Relaxed structures: Hf3S3Se2Te

In Hf3S3Se2Te, one Te atom in 4 was replaced by P, As or Br. All runs used one cell of 36 atoms, in which the atoms and the lattice relaxed.

Hf3S3Se2Te (P3m1), relaxed in r2SCAN+D3(BJ):
{"group": "P3m1", "cell": {"a": 3.72, "c": 18.482}, "sites": [["Hf", "1b", "1/3", "2/3", 0.3426], ["Hf", "1b", "1/3", "2/3", 0.6684], ["Hf", "1b", "1/3", "2/3", 0.9785], ["S", "1a", 0, 0, 0.744], ["S", "1c", "2/3", "1/3", 0.5929], ["S", "1c", "2/3", "1/3", 0.9071], ["Se", "1a", 0, 0, 0.4275], ["Se", "1c", "2/3", "1/3", 0.2574], ["Te", "1a", 0, 0, 0.0816]]}

Hf3S3Se2Te (P3m1), relaxed in r2SCAN+D3(BJ)-ATM:
{"group": "P3m1", "cell": {"a": 3.725, "c": 18.612}, "sites": [["Hf", "1b", "1/3", "2/3", 0.0215], ["Hf", "1b", "1/3", "2/3", 0.3317], ["Hf", "1b", "1/3", "2/3", 0.6574], ["S", "1a", 0, 0, 0.2566], ["S", "1c", "2/3", "1/3", 0.0923], ["S", "1c", "2/3", "1/3", 0.4065], ["Se", "1a", 0, 0, 0.5731], ["Se", "1c", "2/3", "1/3", 0.7419], ["Te", "1a", 0, 0, 0.919]]}

Hf3S3Se2Te (P3m1), relaxed in HSE06+D3(BJ):
{"group": "P3m1", "cell": {"a": 3.677, "c": 17.789}, "sites": [["Hf", "1b", "1/3", "2/3", 0.3414], ["Hf", "1b", "1/3", "2/3", 0.6682], ["Hf", "1b", "1/3", "2/3", 0.98], ["S", "1a", 0, 0, 0.7474], ["S", "1c", "2/3", "1/3", 0.5892], ["S", "1c", "2/3", "1/3", 0.9047], ["Se", "1a", 0, 0, 0.4302], ["Se", "1c", "2/3", "1/3", 0.2522], ["Te", "1a", 0, 0, 0.0869]]}

P substituting for Te in Hf3S3Se2Te (P3m1), 1 in 4, relaxed in r2SCAN+D3(BJ):
{"group": "P3m1", "cell": {"a": 7.394, "c": 18.491}, "sites": [["Hf", "1c", "2/3", "1/3", 0.0214], ["Hf", "1c", "2/3", "1/3", 0.3313], ["Hf", "1c", "2/3", "1/3", 0.6585], ["Hf", "3d", 0.1598, 0.3196, 0.0192], ["Hf", "3d", 0.1666, 0.3332, 0.6573], ["Hf", "3d", 0.1667, 0.3335, 0.3313], ["P", "1a", 0, 0, 0.9378], ["S", "1a", 0, 0, 0.2553], ["S", "1b", "1/3", "2/3", 0.0887], ["S", "1b", "1/3", "2/3", 0.4074], ["S", "3d", 0.0001, 0.5001, 0.2554], ["S", "3d", 0.3333, 0.1666, 0.4074], ["S", "3d", 0.34, 0.17, 0.0939], ["Se", "1a", 0, 0, 0.5719], ["Se", "1b", "1/3", "2/3", 0.7427], ["Se", "3d", 0.3318, 0.1659, 0.7433], ["Se", "3d", 0.5004, 0.0009, 0.5724], ["Te", "3d", 0.5, 0, 0.9147]]}

P substituting for Te in Hf3S3Se2Te (P3m1), 1 in 4, relaxed in rVV10:
{"group": "P3m1", "cell": {"a": 7.474, "c": 18.467}, "sites": [["Hf", "1c", "2/3", "1/3", 0.0225], ["Hf", "1c", "2/3", "1/3", 0.331], ["Hf", "1c", "2/3", "1/3", 0.6585], ["Hf", "3d", 0.1594, 0.3188, 0.0201], ["Hf", "3d", 0.1666, 0.3332, 0.6569], ["Hf", "3d", 0.1667, 0.3335, 0.3311], ["P", "1a", 0, 0, 0.9373], ["S", "1a", 0, 0, 0.254], ["S", "1b", "1/3", "2/3", 0.0902], ["S", "1b", "1/3", "2/3", 0.4083], ["S", "3d", 0.0002, 0.5001, 0.2541], ["S", "3d", 0.3333, 0.1666, 0.4082], ["S", "3d", 0.3403, 0.1701, 0.0959], ["Se", "1a", 0, 0, 0.5695], ["Se", "1b", "1/3", "2/3", 0.744], ["Se", "3d", 0.3314, 0.1657, 0.7449], ["Se", "3d", 0.5006, 0.0012, 0.5702], ["Te", "3d", 0.5, 0, 0.9135]]}

P substituting for Te in Hf3S3Se2Te (P3m1), 1 in 4, relaxed in r2SCAN+D3(BJ)-ATM:
{"group": "P3m1", "cell": {"a": 7.403, "c": 18.642}, "sites": [["Hf", "1c", "2/3", "1/3", 0.0214], ["Hf", "1c", "2/3", "1/3", 0.3313], ["Hf", "1c", "2/3", "1/3", 0.6584], ["Hf", "3d", 0.1598, 0.3196, 0.0193], ["Hf", "3d", 0.1666, 0.3332, 0.6573], ["Hf", "3d", 0.1667, 0.3335, 0.3313], ["P", "1a", 0, 0, 0.9386], ["S", "1a", 0, 0, 0.2559], ["S", "1b", "1/3", "2/3", 0.0881], ["S", "1b", "1/3", "2/3", 0.4067], ["S", "3d", 0.0001, 0.5, 0.256], ["S", "3d", 0.3332, 0.1666, 0.4067], ["S", "3d", 0.3401, 0.17, 0.0933], ["Se", "1a", 0, 0, 0.5726], ["Se", "1b", "1/3", "2/3", 0.742], ["Se", "3d", 0.332, 0.166, 0.7426], ["Se", "3d", 0.5004, 0.0008, 0.573], ["Te", "3d", 0.5, 0, 0.9155]]}

P substituting for Te in Hf3S3Se2Te (P3m1), 1 in 4, relaxed in HSE06+D3(BJ):
{"group": "P3m1", "cell": {"a": 7.305, "c": 17.812}, "sites": [["Hf", "1c", "2/3", "1/3", 0.0201], ["Hf", "1c", "2/3", "1/3", 0.3313], ["Hf", "1c", "2/3", "1/3", 0.6606], ["Hf", "3d", 0.16, 0.32, 0.0176], ["Hf", "3d", 0.1666, 0.3331, 0.6585], ["Hf", "3d", 0.1667, 0.3335, 0.3315], ["P", "1a", 0, 0, 0.9313], ["S", "1a", 0, 0, 0.2519], ["S", "1b", "1/3", "2/3", 0.0908], ["S", "1b", "1/3", "2/3", 0.4113], ["S", "3d", 0.0003, 0.5002, 0.252], ["S", "3d", 0.3334, 0.1667, 0.4111], ["S", "3d", 0.3394, 0.1697, 0.0962], ["Se", "1a", 0, 0, 0.5691], ["Se", "1b", "1/3", "2/3", 0.7477], ["Se", "3d", 0.3305, 0.1652, 0.7489], ["Se", "3d", 0.5008, 0.0016, 0.5699], ["Te", "3d", 0.5, 0, 0.9096]]}

As substituting for Te in Hf3S3Se2Te (P3m1), 1 in 4, relaxed in r2SCAN+D3(BJ):
{"group": "P3m1", "cell": {"a": 7.4, "c": 18.48}, "sites": [["As", "1a", 0, 0, 0.9285], ["Hf", "1c", "2/3", "1/3", 0.0212], ["Hf", "1c", "2/3", "1/3", 0.3315], ["Hf", "1c", "2/3", "1/3", 0.6587], ["Hf", "3d", 0.162, 0.3241, 0.0199], ["Hf", "3d", 0.1666, 0.3332, 0.6576], ["Hf", "3d", 0.1667, 0.3334, 0.3315], ["S", "1a", 0, 0, 0.2555], ["S", "1b", "1/3", "2/3", 0.0898], ["S", "1b", "1/3", "2/3", 0.4075], ["S", "3d", 0.0001, 0.5, 0.2556], ["S", "3d", 0.3333, 0.1666, 0.4075], ["S", "3d", 0.3378, 0.1689, 0.0936], ["Se", "1a", 0, 0, 0.5722], ["Se", "1b", "1/3", "2/3", 0.743], ["Se", "3d", 0.332, 0.166, 0.7435], ["Se", "3d", 0.5004, 0.0007, 0.5726], ["Te", "3d", 0.5001, 0.0003, 0.9156]]}

As substituting for Te in Hf3S3Se2Te (P3m1), 1 in 4, relaxed in rVV10:
{"group": "P3m1", "cell": {"a": 7.48, "c": 18.451}, "sites": [["As", "1a", 0, 0, 0.9264], ["Hf", "1c", "2/3", "1/3", 0.0223], ["Hf", "1c", "2/3", "1/3", 0.3312], ["Hf", "1c", "2/3", "1/3", 0.6587], ["Hf", "3d", 0.162, 0.324, 0.0208], ["Hf", "3d", 0.1666, 0.3333, 0.6573], ["Hf", "3d", 0.1667, 0.3334, 0.3313], ["S", "1a", 0, 0, 0.2542], ["S", "1b", "1/3", "2/3", 0.0914], ["S", "1b", "1/3", "2/3", 0.4085], ["S", "3d", 0.0001, 0.5001, 0.2543], ["S", "3d", 0.3333, 0.1667, 0.4084], ["S", "3d", 0.3377, 0.1688, 0.0954], ["Se", "1a", 0, 0, 0.57], ["Se", "1b", "1/3", "2/3", 0.7445], ["Se", "3d", 0.3316, 0.1658, 0.7452], ["Se", "3d", 0.5005, 0.0009, 0.5705], ["Te", "3d", 0.5001, 0.0002, 0.9144]]}

As substituting for Te in Hf3S3Se2Te (P3m1), 1 in 4, relaxed in r2SCAN+D3(BJ)-ATM:
{"group": "P3m1", "cell": {"a": 7.409, "c": 18.625}, "sites": [["As", "1a", 0, 0, 0.9293], ["Hf", "1c", "2/3", "1/3", 0.0211], ["Hf", "1c", "2/3", "1/3", 0.3315], ["Hf", "1c", "2/3", "1/3", 0.6586], ["Hf", "3d", 0.162, 0.324, 0.0199], ["Hf", "3d", 0.1666, 0.3332, 0.6577], ["Hf", "3d", 0.1667, 0.3334, 0.3315], ["S", "1a", 0, 0, 0.2561], ["S", "1b", "1/3", "2/3", 0.0891], ["S", "1b", "1/3", "2/3", 0.4069], ["S", "3d", 0.0001, 0.5, 0.2562], ["S", "3d", 0.3333, 0.1666, 0.4068], ["S", "3d", 0.3379, 0.1689, 0.0929], ["Se", "1a", 0, 0, 0.5729], ["Se", "1b", "1/3", "2/3", 0.7424], ["Se", "3d", 0.3321, 0.1661, 0.7428], ["Se", "3d", 0.5003, 0.0006, 0.5733], ["Te", "3d", 0.5001, 0.0003, 0.9163]]}

As substituting for Te in Hf3S3Se2Te (P3m1), 1 in 4, relaxed in HSE06+D3(BJ):
{"group": "P3m1", "cell": {"a": 7.31, "c": 17.803}, "sites": [["As", "1a", 0, 0, 0.9217], ["Hf", "1c", "2/3", "1/3", 0.0198], ["Hf", "1c", "2/3", "1/3", 0.3315], ["Hf", "1c", "2/3", "1/3", 0.6605], ["Hf", "3d", 0.1623, 0.3246, 0.0184], ["Hf", "3d", 0.1666, 0.3331, 0.6588], ["Hf", "3d", 0.1667, 0.3334, 0.3317], ["S", "1a", 0, 0, 0.2521], ["S", "1b", "1/3", "2/3", 0.092], ["S", "1b", "1/3", "2/3", 0.4114], ["S", "3d", 0.0002, 0.5001, 0.2521], ["S", "3d", 0.3334, 0.1667, 0.4113], ["S", "3d", 0.3372, 0.1686, 0.0959], ["Se", "1a", 0, 0, 0.5695], ["Se", "1b", "1/3", "2/3", 0.7481], ["Se", "3d", 0.331, 0.1655, 0.749], ["Se", "3d", 0.5006, 0.0013, 0.5701], ["Te", "3d", 0.5002, 0.0003, 0.9104]]}

Br substituting for Te in Hf3S3Se2Te (P3m1), 1 in 4, relaxed in r2SCAN+D3(BJ):
{"group": "P3m1", "cell": {"a": 7.415, "c": 18.443}, "sites": [["Br", "1a", 0, 0, 0.928], ["Hf", "1c", "2/3", "1/3", 0.0192], ["Hf", "1c", "2/3", "1/3", 0.3313], ["Hf", "1c", "2/3", "1/3", 0.6586], ["Hf", "3d", 0.1666, 0.3333, 0.3314], ["Hf", "3d", 0.1667, 0.3334, 0.6578], ["Hf", "3d", 0.1698, 0.3397, 0.0203], ["S", "1a", 0, 0, 0.2552], ["S", "1b", "1/3", "2/3", 0.0946], ["S", "1b", "1/3", "2/3", 0.4073], ["S", "3d", 0.3304, 0.1652, 0.0918], ["S", "3d", 0.3334, 0.1667, 0.4073], ["S", "3d", 0.5, 0, 0.2551], ["Se", "1a", 0, 0, 0.5725], ["Se", "1b", "1/3", "2/3", 0.7435], ["Se", "3d", 0.3324, 0.1662, 0.744], ["Se", "3d", 0.5004, 0.0008, 0.5729], ["Te", "3d", 0.0014, 0.5007, 0.9162]]}

Br substituting for Te in Hf3S3Se2Te (P3m1), 1 in 4, relaxed in rVV10:
{"group": "P3m1", "cell": {"a": 7.497, "c": 18.401}, "sites": [["Br", "1a", 0, 0, 0.9268], ["Hf", "1c", "2/3", "1/3", 0.0202], ["Hf", "1c", "2/3", "1/3", 0.3311], ["Hf", "1c", "2/3", "1/3", 0.6584], ["Hf", "3d", 0.1666, 0.3332, 0.3312], ["Hf", "3d", 0.1667, 0.3334, 0.6573], ["Hf", "3d", 0.1701, 0.3401, 0.0213], ["S", "1a", 0, 0, 0.2539], ["S", "1b", "1/3", "2/3", 0.0966], ["S", "1b", "1/3", "2/3", 0.4083], ["S", "3d", 0.3302, 0.1651, 0.0935], ["S", "3d", 0.3334, 0.1667, 0.4083], ["S", "3d", 0.5, 0, 0.2538], ["Se", "1a", 0, 0, 0.5702], ["Se", "1b", "1/3", "2/3", 0.745], ["Se", "3d", 0.3322, 0.1661, 0.7456], ["Se", "3d", 0.5005, 0.0009, 0.5707], ["Te", "3d", 0.0013, 0.5007, 0.9149]]}

Br substituting for Te in Hf3S3Se2Te (P3m1), 1 in 4, relaxed in r2SCAN+D3(BJ)-ATM:
{"group": "P3m1", "cell": {"a": 7.424, "c": 18.58}, "sites": [["Br", "1a", 0, 0, 0.9288], ["Hf", "1c", "2/3", "1/3", 0.0192], ["Hf", "1c", "2/3", "1/3", 0.3313], ["Hf", "1c", "2/3", "1/3", 0.6585], ["Hf", "3d", 0.1666, 0.3333, 0.3314], ["Hf", "3d", 0.1667, 0.3334, 0.6577], ["Hf", "3d", 0.1699, 0.3398, 0.0203], ["S", "1a", 0, 0, 0.2558], ["S", "1b", "1/3", "2/3", 0.094], ["S", "1b", "1/3", "2/3", 0.4067], ["S", "3d", 0.3304, 0.1652, 0.0911], ["S", "3d", 0.3334, 0.1667, 0.4067], ["S", "3d", 0.5, 0, 0.2557], ["Se", "1a", 0, 0, 0.5731], ["Se", "1b", "1/3", "2/3", 0.7428], ["Se", "3d", 0.3325, 0.1662, 0.7433], ["Se", "3d", 0.5004, 0.0007, 0.5735], ["Te", "3d", 0.0015, 0.5007, 0.9169]]}

Br substituting for Te in Hf3S3Se2Te (P3m1), 1 in 4, relaxed in HSE06+D3(BJ):
{"group": "P3m1", "cell": {"a": 7.327, "c": 17.783}, "sites": [["Br", "1a", 0, 0, 0.9232], ["Hf", "1c", "2/3", "1/3", 0.018], ["Hf", "1c", "2/3", "1/3", 0.3315], ["Hf", "1c", "2/3", "1/3", 0.6598], ["Hf", "3d", 0.1666, 0.3332, 0.3315], ["Hf", "3d", 0.1667, 0.3334, 0.6586], ["Hf", "3d", 0.1696, 0.3392, 0.019], ["S", "1a", 0, 0, 0.2519], ["S", "1b", "1/3", "2/3", 0.097], ["S", "1b", "1/3", "2/3", 0.411], ["S", "3d", 0.3301, 0.165, 0.0944], ["S", "3d", 0.3334, 0.1667, 0.411], ["S", "3d", 0.5, 0.0001, 0.2519], ["Se", "1a", 0, 0, 0.5695], ["Se", "1b", "1/3", "2/3", 0.7482], ["Se", "3d", 0.332, 0.166, 0.7489], ["Se", "3d", 0.5005, 0.0011, 0.57], ["Te", "3d", 0.0014, 0.5007, 0.9113]]}
